Relaxed structures: Nb6InSn

In Nb6InSn, every In atom was replaced by Zn, Ga or Hg. Each began in the structure of Nb6InSn, and the atoms and the lattice relaxed within its symmetry.

Nb6GaSn (Pm-3), relaxed in PBE (Quantum ESPRESSO):
{"group": "Pm-3", "cell": {"a": 5.255}, "sites": [["Ga", "1a", 0, 0, 0], ["Nb", "6g", 0, 0.2432, 0.5], ["Sn", "1b", 0.5, 0.5, 0.5]]}
